Crystal record: VHfSi2 (P21/m)

This crystal was built from ZrTiSi2 (P21/m; itself made from TiSi by substitution) by replacing Ti by Hf, then replacing Zr by V.

We optimised the atoms and lattice with plane-wave PBEsol, keeping the symmetry. For comparison we relaxed it with the machine-learned potential PET-MAD-S 1.6.

Computing times, on virtual CPUs of a shared Intel Xeon (Granite Rapids) server
Method | k-points | One run
PBEsol | 7×10×6 | 2.1 min on 1 CPU
PET-MAD-S 1.6 | n/a | under 1 s on 1 CPU
One run is the wall time to compute the 8-atom cell from scratch, at fixed geometry with those k-points, plus any analysis of its bands, orbitals and charges, which differs between methods.

The density of states is a broadened average over interpolated bands, and can be 20% or more from the value at the Fermi level itself.

Property | PBEsol | PET-MAD-S 1.6
Formation energy (eV/atom) | −0.608 | −0.592
Volume per atom (Å³) | 14.88 | 14.97
Bulk modulus (GPa) | n/a | 160
Density of states at E_F (states/eV per atom) | 0.60 | n/a

It has no band gap in PBEsol, and the states at the Fermi level are mainly V d and Hf d.

At 0 K, PET-MAD-S 1.6 finds no imaginary vibration in a supercell of 64 atoms.

The crystal is monoclinic (P21/m). Its primitive cell in POSCAR format:
VHfSi2
1.0
5.0132 0 -0.1157
0 -3.6748 0
0.1535 0 -6.4648
Si Hf V
4 2 2
Direct
0.8394 0.25 0.469
0.1606 0.75 0.531
0.3625 0.75 0.0538
0.6375 0.25 0.9462
0.8653 0.75 0.1779
0.1347 0.25 0.8221
0.3656 0.25 0.3191
0.6344 0.75 0.6809